Orthorhombic CdCu3S4 from first principles

This crystal was derived from CdZn3O4 (Amm2; itself made from ZnO by substitution) by replacing O by S, then replacing Zn by Cu.

How was it computed?
The geometry is from PBEsol (VASP, 500 eV cutoff) under symmetry constraints.

Computing times, on virtual CPUs of a shared server
Method | k-points | One run
PBEsol (VASP) | 10×6×6 | 3 min on 2 CPUs
One run is the wall time to compute the 8-atom cell from scratch, at fixed geometry with those k-points, plus any analysis of its bands, orbitals and charges, which differs between methods.

The density of states is a broadened average over interpolated bands, and can be 20% or more from the value at the Fermi level itself. The formation energy's elemental references include the S8 molecule.

Where are the atoms?
The crystal is orthorhombic, Amm2 (No. 38), with a = 3.833 Å, b = 8.240 Å, c = 9.763 Å. Its sites are S 4e (1/2, 0.295, 0.480), 2a (0, 0, 0.699), 2a (0, 0, 0.326); Cu 2b (1/2, 0, 0.822), 4d (0, 0.339, 0.011); Cd 2b (1/2, 0, 0.171).

What does the calculation predict?
Formation energy (eV/atom): PBEsol gives −0.210
Volume per atom (Å³): PBEsol gives 19.27
Density of states at E_F (states/eV per atom): PBEsol gives 0.79

It has no band gap in PBEsol, and the states at the Fermi level are mainly Cu d and S p. Local-orbital PW91 in the program SIESTA disagrees on the volume per atom, giving 20.69 Å³. The machine-learned potential SevenNet-0 has no result, as it relaxes the crystal to another structure.